Relaxed structures: FeBiO4

Films of FeBiO4 with (110) faces were cut to different thicknesses. Each has the bulk's composition, and bare surfaces. Indices refer to the conventional cell of the ordered crystal (I41md). The in-plane lattice was held at the bulk's, and all atoms relaxed.

The (110) surface of FeBiO4 (I41md), 4.8 Å film, spin-polarized, relaxed in r2SCAN:
12
Lattice="5.7808 -0.0176 0 -2.3955 5.2611 0 0 0 17.2132" pbc="T T F"
O 0.917 4.447 6.53
O -0.165 2.294 6.916
Bi 3.625 1.245 7.292
Fe -0.141 3.813 7.683
O 3.842 3.347 8.247
O 1.909 0.323 8.387
O 4.799 0.314 8.827
O 0.952 3.356 8.966
Fe 2.75 3.804 9.531
Bi 0.734 1.254 9.921
O 2.726 2.285 10.297
O -1.974 4.456 10.683

The (110) surface of FeBiO4 (I41md), 4.8 Å film, spin-polarized, relaxed in PBEsol:
12
Lattice="5.7702 -0.0004 0 -2.3754 5.2585 0 0 0 17.2132" pbc="T T F"
O 0.885 4.457 6.514
O -0.121 2.264 6.97
Bi 3.647 1.254 7.309
Fe -0.142 3.817 7.697
O 3.839 3.398 8.205
O 1.906 0.321 8.368
O 4.791 0.321 8.845
O 0.954 3.399 9.008
Fe 2.743 3.817 9.517
Bi 0.762 1.254 9.904
O 2.764 2.264 10.243
O -2 4.457 10.7

The (110) surface of FeBiO4 (I41md), 7.3 Å film, spin-polarized, relaxed in r2SCAN:
18
Lattice="5.7808 -0.0176 0 -2.3955 5.2611 0 0 0 19.6368" pbc="T T F"
O 0.83 4.523 6.517
O -0.239 2.312 6.832
Bi 3.683 1.284 7.339
Fe -0.295 3.848 7.658
O 1.979 0.308 8.384
O 3.762 3.26 8.469
O 4.904 0.33 8.867
O 1.033 3.245 8.988
Bi 0.809 1.252 9.818
Fe 2.524 3.91 9.818
O 2.533 2.277 10.649
O -1.718 4.605 10.77
O 1.423 4.771 11.168
O -0.534 1.93 11.253
Fe 3.628 1.315 11.979
Bi -0.346 3.885 12.298
O 2.205 0.734 12.805
O 3.78 2.618 13.12

The (110) surface of FeBiO4 (I41md), 7.3 Å film, spin-polarized, relaxed in PBEsol:
18
Lattice="5.7702 -0.0004 0 -2.3754 5.2585 0 0 0 19.6368" pbc="T T F"
O 0.885 4.449 6.573
O -0.137 2.215 7.026
Bi 3.631 1.364 7.302
Fe -0.148 3.797 7.75
O 2.052 0.258 8.417
O 3.825 3.27 8.507
O 4.889 0.281 8.848
O 1.069 3.272 8.998
Bi 0.793 1.228 9.818
Fe 2.569 3.98 9.818
O 2.542 2.321 10.639
O -1.757 4.571 10.789
O 1.406 4.832 11.13
O -0.61 1.976 11.22
Fe 3.521 1.428 11.887
Bi -0.251 3.87 12.335
O 2.074 0.787 12.611
O 3.69 2.638 13.064

The (110) surface of FeBiO4 (I41md), 9.7 Å film, spin-polarized, relaxed in r2SCAN:
24
Lattice="5.7808 -0.0176 0 -2.3955 5.2611 0 0 0 22.0604" pbc="T T F"
O 0.865 4.425 6.588
O -0.13 2.187 7.177
Bi 3.658 1.265 7.311
Fe -0.231 3.823 7.756
O 2.002 0.301 8.431
O 3.736 3.223 8.599
O 4.878 0.281 8.941
O 1.056 3.306 9.136
Bi 0.797 1.303 9.798
Fe 2.604 3.873 9.858
O 2.533 2.253 10.791
O -1.796 4.698 10.806
O -0.598 2.068 11.254
O 1.336 4.883 11.269
Fe 3.801 1.242 12.202
Bi -0.4 3.934 12.262
O 2.253 0.675 12.924
O 3.681 2.911 13.12
O 4.934 0.592 13.461
O 0.805 2.932 13.63
Fe 0.967 1.193 14.304
Bi 2.46 3.896 14.749
O -1.328 4.817 14.883
O 2.063 1.795 15.473

The (110) surface of FeBiO4 (I41md), 9.7 Å film, spin-polarized, relaxed in PBEsol:
24
Lattice="5.7702 -0.0004 0 -2.3754 5.2585 0 0 0 22.0604" pbc="T T F"
O 0.831 4.402 6.547
O -0.075 2.154 7.248
Bi 3.685 1.243 7.318
Fe -0.217 3.82 7.761
O 1.986 0.294 8.373
O 3.756 3.236 8.524
O 4.836 0.269 8.928
O 1.056 3.386 9.122
Bi 0.77 1.332 9.757
Fe 2.624 3.884 9.826
O 2.565 2.328 10.747
O -1.787 4.675 10.752
O -0.599 2.045 11.308
O 1.377 4.958 11.313
Fe 3.811 1.255 12.234
Bi -0.418 3.961 12.303
O 2.243 0.757 12.938
O 3.649 2.898 13.133
O 4.944 0.607 13.536
O 0.798 2.924 13.687
Fe 0.971 1.191 14.3
Bi 2.497 3.873 14.742
O -1.263 4.783 14.812
O 2.019 1.772 15.514
